Trigonal Ti4InGaC2 from first principles

This crystal was derived from Hf2GaC (R-3m) by making a 1 + 1 superlattice of Ga and In (0001) planes (on the ordered crystal's own axes), then replacing Hf by Ti.

Our DFT code relaxed the cell in r2SCAN, with our DFT code's soft PAW datasets, plane waves to 500 eV, Gaussian smearing of 0.1 eV. A copy was also relaxed with the hybrid HSE06 (our DFT code) and PBEsol (our DFT code).

Computing times, on virtual CPUs of a shared AMD EPYC server
Method | k-points | One run
r2SCAN (our DFT code) | 13×13×13 | 1.9 min on 1 CPU
r2SCAN (VASP) | 13×13×13 | not given
PBEsol (our DFT code) | 13×13×13 | 82 s on 1 CPU
HSE06 (our DFT code) | 11×11×11 | 37 s on 16 CPUs
One run is the wall time to compute the 8-atom cell from scratch, at fixed geometry with those k-points, plus any analysis of its bands, orbitals and charges, which differs between methods.

The formation energy's elemental references include diamond-cubic C. HSE06 tends to make a metal's bands too wide and its moments too large, so a GGA is often nearer to measurement. The density of states is a broadened average over interpolated bands, and can be 20% or more from the value at the Fermi level itself.

The crystal is trigonal (R-3m). Its primitive cell in fractional coordinates:
a, b, c = 3.101, 3.101, 13.862 Å; α, β, γ = 90°, 96.42°, 120°
C 0.5054 0.7527 0.258
C 0.4946 0.2473 0.742
In 0 0 0
Ga 0 0.5 0.5
Ti 0.2273 0.1137 0.341
Ti 0.2154 0.6077 0.8231
Ti 0.7846 0.3923 0.1769
Ti 0.7727 0.8863 0.659

At 0 K, PBEsol finds no imaginary vibration at the zone centre.

Formation energy (eV/atom): r2SCAN gives −0.825, HSE06 gives −0.827, PBEsol gives −0.769
Volume per atom (Å³): r2SCAN gives 14.31, HSE06 gives 14.17, PBEsol gives 14.00
Bulk modulus (GPa): PBEsol gives 142
Density of states at E_F (states/eV per atom): r2SCAN gives 0.32, HSE06 gives 0.24, PBEsol gives 0.35
Shear modulus (GPa): PBEsol gives 99
Debye temperature from elasticity (K): PBEsol gives 558

It has no band gap in r2SCAN, and the states at the Fermi level are mainly Ti d. It has none in HSE06 either.